Relaxed structures: TaPtTe5

Biaxial strain was applied to TaPtTe5 in the (010) plane. Positive strain is tensile. Indices refer to the conventional cell of the ordered crystal (Cmcm). The atoms and the rest of the lattice relaxed, so that the only stress is the imposed one.

TaPtTe5 (Cmcm), relaxed in rev-vdW-DF2 (VASP):
{"group": "Cmcm", "cell": {"a": 3.741, "b": 13.413, "c": 15.646}, "sites": [["Pt", "4a", 0, 0, 0], ["Ta", "4c", 0, 0.488, 0.75], ["Te", "4c", 0, 0.1714, 0.25], ["Te", "8f", 0, 0.1009, 0.6482], ["Te", "8f", 0, 0.3892, 0.5809]]}

TaPtTe5 (Cmcm), -3% biaxial strain in the (010) plane, relaxed in r2SCAN+D3(BJ) (VASP):
{"group": "Cmcm", "cell": {"a": 3.631, "b": 13.753, "c": 15.038}, "sites": [["Pt", "4a", 0, 0, 0], ["Ta", "4c", 0, 0.4865, 0.75], ["Te", "4c", 0, 0.17, 0.25], ["Te", "8f", 0, 0.1008, 0.6475], ["Te", "8f", 0, 0.3869, 0.5784]]}

TaPtTe5 (Cmcm), -3% biaxial strain in the (010) plane, relaxed in rev-vdW-DF2 (VASP):
{"group": "Cmcm", "cell": {"a": 3.629, "b": 13.668, "c": 15.177}, "sites": [["Pt", "4a", 0, 0, 0], ["Ta", "4c", 0, 0.4848, 0.75], ["Te", "4c", 0, 0.174, 0.25], ["Te", "8f", 0, 0.1009, 0.6478], ["Te", "8f", 0, 0.3848, 0.5789]]}

TaPtTe5 (Cmcm), -1.5% biaxial strain in the (010) plane, relaxed in r2SCAN+D3(BJ) (VASP):
{"group": "Cmcm", "cell": {"a": 3.687, "b": 13.623, "c": 15.27}, "sites": [["Pt", "4a", 0, 0, 0], ["Ta", "4c", 0, 0.4879, 0.75], ["Te", "4c", 0, 0.169, 0.25], ["Te", "8f", 0, 0.1005, 0.6477], ["Te", "8f", 0, 0.3889, 0.5794]]}

TaPtTe5 (Cmcm), -1.5% biaxial strain in the (010) plane, relaxed in rev-vdW-DF2 (VASP):
{"group": "Cmcm", "cell": {"a": 3.685, "b": 13.533, "c": 15.411}, "sites": [["Pt", "4a", 0, 0, 0], ["Ta", "4c", 0, 0.4862, 0.75], ["Te", "4c", 0, 0.1728, 0.25], ["Te", "8f", 0, 0.1007, 0.648], ["Te", "8f", 0, 0.387, 0.58]]}

TaPtTe5 (Cmcm), +1.5% biaxial strain in the (010) plane, relaxed in r2SCAN+D3(BJ) (VASP):
{"group": "Cmcm", "cell": {"a": 3.799, "b": 13.373, "c": 15.735}, "sites": [["Pt", "4a", 0, 0, 0], ["Ta", "4c", 0, 0.4912, 0.75], ["Te", "4c", 0, 0.1664, 0.25], ["Te", "8f", 0, 0.1007, 0.6481], ["Te", "8f", 0, 0.3931, 0.5807]]}

TaPtTe5 (Cmcm), +1.5% biaxial strain in the (010) plane, relaxed in rev-vdW-DF2 (VASP):
{"group": "Cmcm", "cell": {"a": 3.798, "b": 13.282, "c": 15.881}, "sites": [["Pt", "4a", 0, 0, 0], ["Ta", "4c", 0, 0.49, 0.75], ["Te", "4c", 0, 0.1697, 0.25], ["Te", "8f", 0, 0.1014, 0.6483], ["Te", "8f", 0, 0.3915, 0.5818]]}

TaPtTe5 (Cmcm), +3% biaxial strain in the (010) plane, relaxed in r2SCAN+D3(BJ) (VASP):
{"group": "Cmcm", "cell": {"a": 3.855, "b": 13.238, "c": 15.968}, "sites": [["Pt", "4a", 0, 0, 0], ["Ta", "4c", 0, 0.4926, 0.75], ["Te", "4c", 0, 0.1653, 0.25], ["Te", "8f", 0, 0.101, 0.6484], ["Te", "8f", 0, 0.3951, 0.5811]]}

TaPtTe5 (Cmcm), +3% biaxial strain in the (010) plane, relaxed in rev-vdW-DF2 (VASP):
{"group": "Cmcm", "cell": {"a": 3.854, "b": 13.137, "c": 16.115}, "sites": [["Pt", "4a", 0, 0, 0], ["Ta", "4c", 0, 0.4923, 0.75], ["Te", "4c", 0, 0.1681, 0.25], ["Te", "8f", 0, 0.1023, 0.6485], ["Te", "8f", 0, 0.3938, 0.5825]]}

TaPtTe5 (Cmcm), +3% biaxial strain in the (010) plane, other dimensions held, relaxed in r2SCAN+D3(BJ) (VASP):
{"group": "Cmcm", "cell": {"a": 3.855, "b": 13.505, "c": 15.968}, "sites": [["Pt", "4a", 0, 0, 0], ["Ta", "4c", 0, 0.4933, 0.75], ["Te", "4c", 0, 0.1623, 0.25], ["Te", "8f", 0, 0.0999, 0.6485], ["Te", "8f", 0, 0.3973, 0.5814]]}

TaPtTe5 (Cmcm), +3% biaxial strain in the (010) plane, other dimensions held, relaxed in rev-vdW-DF2 (VASP):
{"group": "Cmcm", "cell": {"a": 3.854, "b": 13.413, "c": 16.115}, "sites": [["Pt", "4a", 0, 0, 0], ["Ta", "4c", 0, 0.4928, 0.75], ["Te", "4c", 0, 0.165, 0.25], ["Te", "8f", 0, 0.1009, 0.6487], ["Te", "8f", 0, 0.396, 0.5827]]}
